Relaxed structures: Si5GeSn4

One point defect at a time was put into Si5GeSn4: Sn-on-Si antisite (site 5 of 5); Sn vacancy (site 3 of 4). The perfect cell has 30 atoms. Its lattice was held, and the atoms relaxed.

Si5GeSn4 (Imm2), relaxed in r2SCAN:
{"group": "Imm2", "cell": {"a": 4.181, "b": 4.187, "c": 29.662}, "sites": [["Ge", "2b", 0, 0.5, 0.6521], ["Si", "2a", 0, 0, 0.2989], ["Si", "2a", 0, 0, 0.5047], ["Si", "2a", 0, 0, 0.6961], ["Si", "2a", 0, 0, 0.9016], ["Si", "2b", 0, 0.5, 0.047], ["Sn", "2a", 0, 0, 0.0986], ["Sn", "2b", 0, 0.5, 0.2477], ["Sn", "2b", 0, 0.5, 0.4529], ["Sn", "2b", 0, 0.5, 0.8503]]}

Si5GeSn4 (Imm2), relaxed in PBEsol:
{"group": "Imm2", "cell": {"a": 4.17, "b": 4.178, "c": 29.534}, "sites": [["Ge", "2b", 0, 0.5, 0.6521], ["Si", "2a", 0, 0, 0.2989], ["Si", "2a", 0, 0, 0.5048], ["Si", "2a", 0, 0, 0.696], ["Si", "2a", 0, 0, 0.9017], ["Si", "2b", 0, 0.5, 0.0469], ["Sn", "2a", 0, 0, 0.0984], ["Sn", "2b", 0, 0.5, 0.2477], ["Sn", "2b", 0, 0.5, 0.4531], ["Sn", "2b", 0, 0.5, 0.8504]]}

A neutral Sn-on-Si antisite (site 5 of 5) in Si5GeSn4 (Imm2), 30-atom cell, relaxed in r2SCAN:
30
Lattice="4.1869 4.181 0 4.1869 -8.362 0 -2.0935 -2.0905 -14.8311" pbc="T T T"
Si 0.016 -4.224 -14.689
Si 4.171 -4.138 -14.689
Sn 0 0 -14.685
Si 4.187 -2.091 -13.435
Si 4.189 -6.116 -13.343
Si -0.002 -2.246 -13.343
Sn 2.075 -6.24 -11.872
Sn 2.112 -2.122 -11.872
Sn 2.093 2.09 -11.844
Ge 2.112 -8.346 -10.301
Ge 2.093 -4.181 -10.266
Ge 2.075 -0.016 -10.301
Si 4.2 -4.186 -9
Si 0 0 -9
Si 4.174 0.005 -9
Sn 4.196 -6.278 -7.485
Sn -0.009 -2.084 -7.485
Sn 4.187 -2.091 -7.483
Si 2.101 -6.28 -5.981
Si 2.086 -2.082 -5.981
Si 2.093 2.09 -5.978
Sn 2.093 -4.181 -4.483
Sn 6.266 -4.193 -4.464
Sn 2.107 0.012 -4.464
Si 4.167 -4.155 -2.952
Si 0 0 -2.982
Si 4.206 -0.026 -2.952
Sn 4.069 -6.27 -1.496
Sn 4.305 2.089 -1.496
Sn 4.187 -2.09 -1.388

A neutral Sn-on-Si antisite (site 5 of 5) in Si5GeSn4 (Imm2), 30-atom cell, relaxed in PBEsol:
30
Lattice="4.178 4.1698 0 4.178 -8.3396 0 -2.089 -2.0849 -14.7672" pbc="T T T"
Si 0.014 -4.213 -14.626
Si 4.164 -4.127 -14.626
Sn 0 0 -14.618
Si 4.178 -2.085 -13.38
Si 4.181 -6.099 -13.286
Si -0.003 -2.241 -13.286
Sn 2.069 -6.221 -11.824
Sn 2.11 -2.118 -11.824
Sn 2.089 2.085 -11.794
Ge 2.108 -8.321 -10.256
Ge 2.07 -0.018 -10.256
Ge 2.089 -4.17 -10.217
Si 4.193 -4.175 -8.962
Si 0 0 -8.963
Si 4.163 0.005 -8.962
Sn 4.189 -6.262 -7.454
Sn -0.011 -2.078 -7.454
Sn 4.178 -2.085 -7.451
Si 2.098 -6.263 -5.956
Si 2.08 -2.076 -5.956
Si 2.089 2.085 -5.952
Sn 2.089 -4.17 -4.464
Sn 6.252 -4.181 -4.444
Sn 2.104 0.011 -4.444
Si 0 0 -2.971
Si 4.158 -4.141 -2.938
Si 4.198 -0.029 -2.938
Sn 4.06 -6.253 -1.49
Sn 4.296 2.083 -1.49
Sn 4.178 -2.085 -1.378

A neutral Sn vacancy (site 3 of 4) in Si5GeSn4 (Imm2), 30-atom cell, relaxed in r2SCAN:
29
Lattice="4.1869 4.181 0 4.1869 -8.362 0 -2.0935 -2.0905 -14.8311" pbc="T T T"
Si -0.011 -4.162 -14.624
Si 4.198 -4.2 -14.624
Si 0 0 -14.622
Si 4.286 -6.288 -13.379
Si -0.099 -2.074 -13.379
Si 4.187 -2.09 -13.409
Sn 2.155 -6.388 -11.871
Sn 2.032 -1.974 -11.871
Ge 6.293 -4.486 -10.423
Ge 2.08 0.305 -10.423
Ge 2.093 -4.181 -10.318
Si 4.214 -4.208 -9.074
Si 0 0 -9.095
Si 4.16 0.027 -9.074
Sn 4.152 -6.28 -7.506
Sn 0.035 -2.082 -7.506
Sn 4.187 -2.09 -7.527
Si 2.078 -6.272 -5.969
Si 2.108 -2.09 -5.969
Si 2.093 2.091 -6.005
Sn 2.093 -4.181 -4.435
Sn 6.277 -4.191 -4.444
Sn 2.097 0.01 -4.444
Si 4.188 -4.181 -2.901
Si 0 0 -2.901
Si 4.186 0 -2.901
Sn 4.182 -6.262 -1.371
Sn 4.187 -2.09 -1.365
Sn 4.192 2.081 -1.371

A neutral Sn vacancy (site 3 of 4) in Si5GeSn4 (Imm2), 30-atom cell, relaxed in PBEsol:
29
Lattice="4.178 4.1698 0 4.178 -8.3396 0 -2.089 -2.0849 -14.7672" pbc="T T T"
Si 4.194 -4.199 -14.533
Si -0.016 -4.141 -14.533
Si 0 0 -14.518
Si 4.352 -6.274 -13.261
Si -0.173 -2.066 -13.261
Si 4.178 -2.085 -13.345
Sn 2.162 -6.387 -11.819
Sn 2.016 -1.952 -11.819
Ge 6.282 -4.564 -10.44
Ge 2.074 0.395 -10.44
Ge 2.089 -4.17 -10.276
Si 4.221 -4.205 -9.063
Si 0 0 -9.103
Si 4.135 0.035 -9.063
Sn 4.135 -6.273 -7.494
Sn 0.043 -2.067 -7.494
Sn 4.178 -2.085 -7.52
Si 2.069 -6.255 -5.952
Si 2.109 -2.085 -5.952
Si 2.089 2.085 -5.996
Sn 2.089 -4.17 -4.414
Sn 6.263 -4.181 -4.425
Sn 2.093 0.011 -4.425
Si 4.179 -4.167 -2.878
Si 0 0 -2.875
Si 4.177 -0.002 -2.878
Sn 4.179 -6.239 -1.343
Sn 4.178 -2.085 -1.334
Sn 4.178 2.069 -1.343
